Relaxed structures: RbYS2

Biaxial strain was applied to RbYS2 in the (11-20) plane. Positive strain is tensile. The atoms and the rest of the lattice relaxed, so that the only stress is the imposed one.

RbYS2 (R-3m), -2% biaxial strain in the (11-20) plane, relaxed in PBE (VASP):
{"group": "C2/m", "cell": {"a": 6.926, "b": 4.127, "c": 7.869, "beta": 107.06}, "sites": [["Rb", "2a", 0, 0, 0], ["S", "4i", 0.2301, 0, 0.6941], ["Y", "2d", 0, 0.5, 0.5]]}

RbYS2 (R-3m), -2% biaxial strain in the (11-20) plane, relaxed in PBEsol (SIESTA):
{"group": "C2/m", "cell": {"a": 6.833, "b": 4.074, "c": 7.758, "beta": 107.07}, "sites": [["Rb", "2a", 0, 0, 0], ["S", "4i", 0.2306, 0, 0.6961], ["Y", "2d", 0, 0.5, 0.5]]}

RbYS2 (R-3m), -1% biaxial strain in the (11-20) plane, relaxed in PBE (VASP):
{"group": "C2/m", "cell": {"a": 6.996, "b": 4.103, "c": 7.949, "beta": 107.06}, "sites": [["Rb", "2a", 0, 0, 0], ["S", "4i", 0.2304, 0, 0.6929], ["Y", "2d", 0, 0.5, 0.5]]}

RbYS2 (R-3m), -1% biaxial strain in the (11-20) plane, relaxed in PBEsol (SIESTA):
{"group": "C2/m", "cell": {"a": 6.903, "b": 4.048, "c": 7.837, "beta": 107.07}, "sites": [["Rb", "2a", 0, 0, 0], ["S", "4i", 0.231, 0, 0.695], ["Y", "2d", 0, 0.5, 0.5]]}

RbYS2 (R-3m), +1% biaxial strain in the (11-20) plane, relaxed in PBE (VASP):
{"group": "C2/m", "cell": {"a": 7.138, "b": 4.058, "c": 8.11, "beta": 107.06}, "sites": [["Rb", "2a", 0, 0, 0], ["S", "4i", 0.2307, 0, 0.6905], ["Y", "2d", 0, 0.5, 0.5]]}

RbYS2 (R-3m), +1% biaxial strain in the (11-20) plane, relaxed in PBEsol (SIESTA):
{"group": "C2/m", "cell": {"a": 7.043, "b": 4.003, "c": 7.995, "beta": 107.07}, "sites": [["Rb", "2a", 0, 0, 0], ["S", "4i", 0.2315, 0, 0.6926], ["Y", "2d", 0, 0.5, 0.5]]}

RbYS2 (R-3m), +2% biaxial strain in the (11-20) plane, relaxed in PBE (VASP):
{"group": "C2/m", "cell": {"a": 7.208, "b": 4.039, "c": 8.19, "beta": 107.06}, "sites": [["Rb", "2a", 0, 0, 0], ["S", "4i", 0.2307, 0, 0.6892], ["Y", "2d", 0, 0.5, 0.5]]}

RbYS2 (R-3m), +2% biaxial strain in the (11-20) plane, relaxed in PBEsol (GPAW):
{"group": "C2/m", "cell": {"a": 7.094, "b": 3.973, "c": 8.062, "beta": 107.06}, "sites": [["Rb", "2a", 0, 0, 0], ["S", "4i", 0.2317, 0, 0.6911], ["Y", "2d", 0, 0.5, 0.5]]}

RbYS2 (R-3m), +2% biaxial strain in the (11-20) plane, relaxed in r2SCAN (VASP):
{"group": "C2/m", "cell": {"a": 7.181, "b": 4.024, "c": 8.171, "beta": 107.03}, "sites": [["Rb", "2a", 0, 0, 0], ["S", "4i", 0.2309, 0, 0.69], ["Y", "2d", 0, 0.5, 0.5]]}

RbYS2 (R-3m), +2% biaxial strain in the (11-20) plane, other dimensions held, relaxed in PBE (VASP):
{"group": "C2/m", "cell": {"a": 7.208, "b": 4.08, "c": 8.19, "beta": 107.06}, "sites": [["Rb", "2a", 0, 0, 0], ["S", "4i", 0.2301, 0, 0.6884], ["Y", "2d", 0, 0.5, 0.5]]}

RbYS2 (R-3m), +2% biaxial strain in the (11-20) plane, other dimensions held, relaxed in PBEsol (SIESTA):
{"group": "C2/m", "cell": {"a": 7.112, "b": 4.026, "c": 8.074, "beta": 107.07}, "sites": [["Rb", "2a", 0, 0, 0], ["S", "4i", 0.2309, 0, 0.6905], ["Y", "2d", 0, 0.5, 0.5]]}
